Relaxed structures: NaLiNb2O6

One point defect at a time was put into NaLiNb2O6: Li vacancy; Na-on-Li antisite; Nb-on-Li antisite. The perfect cell has 40 atoms. Its lattice was held, and the atoms relaxed.

A neutral Li vacancy in NaLiNb2O6 (R3), 40-atom cell, spin-polarized, relaxed in PBE (VASP):
{"group": "R3", "cell": {"a": 10.787, "c": 14.005}, "sites": [["Li", "9b", 0.1676, 0.8292, 0.5451], ["Na", "3a", 0, 0, 0.7407], ["Na", "9b", 0.1666, 0.8331, 0.0711], ["Nb", "3a", 0, 0, 0.5017], ["Nb", "3a", 0, 0, 0.9982], ["Nb", "9b", 0.1665, 0.8318, 0.3323], ["Nb", "9b", 0.1682, 0.337, 0.8356], ["O", "9b", 0.0321, 0.8664, 0.9312], ["O", "9b", 0.0354, 0.3685, 0.9328], ["O", "9b", 0.0488, 0.6713, 0.4368], ["O", "9b", 0.0493, 0.1717, 0.4362], ["O", "9b", 0.1228, 0.6709, 0.9353], ["O", "9b", 0.1235, 0.4513, 0.4374], ["O", "9b", 0.1635, 0.131, 0.6008], ["O", "9b", 0.1667, 0.0471, 0.0966]]}

A neutral Na-on-Li antisite in NaLiNb2O6 (R3), 40-atom cell, relaxed in PBE (VASP):
{"group": "R3", "cell": {"a": 10.787, "c": 14.005}, "sites": [["Li", "9b", 0.1648, 0.8312, 0.5441], ["Na", "3a", 0, 0, 0.2366], ["Na", "3a", 0, 0, 0.7369], ["Na", "9b", 0.0015, 0.5011, 0.7364], ["Nb", "3a", 0, 0, 0.4988], ["Nb", "3a", 0, 0, 0.9985], ["Nb", "9b", 0.0018, 0.5007, 0.501], ["Nb", "9b", 0.1681, 0.8298, 0.3307], ["O", "9b", 0.0018, 0.3008, 0.2651], ["O", "9b", 0.0333, 0.8667, 0.9332], ["O", "9b", 0.0462, 0.1701, 0.433], ["O", "9b", 0.0491, 0.6722, 0.4368], ["O", "9b", 0.1257, 0.67, 0.935], ["O", "9b", 0.1266, 0.4537, 0.4359], ["O", "9b", 0.1627, 0.1348, 0.5989], ["O", "9b", 0.1656, 0.0459, 0.1014]]}

A neutral Nb-on-Li antisite in NaLiNb2O6 (R3), 40-atom cell, spin-polarized, relaxed in PBE (VASP):
{"group": "R3", "cell": {"a": 10.787, "c": 14.005}, "sites": [["Li", "9b", 0.0101, 0.504, 0.2171], ["Na", "3a", 0, 0, 0.733], ["Na", "9b", 0.1703, 0.8269, 0.0759], ["Nb", "3a", 0, 0, 0.0089], ["Nb", "3a", 0, 0, 0.1944], ["Nb", "3a", 0, 0, 0.5066], ["Nb", "9b", 0.0153, 0.5089, 0.5097], ["Nb", "9b", 0.1632, 0.3346, 0.338], ["O", "9b", 0.0004, 0.7118, 0.7636], ["O", "9b", 0.0013, 0.8227, 0.2584], ["O", "9b", 0.0313, 0.8615, 0.9323], ["O", "9b", 0.0315, 0.3623, 0.9328], ["O", "9b", 0.0521, 0.1723, 0.4335], ["O", "9b", 0.1279, 0.4547, 0.4334], ["O", "9b", 0.1659, 0.0334, 0.1042], ["O", "9b", 0.1695, 0.1344, 0.5954]]}
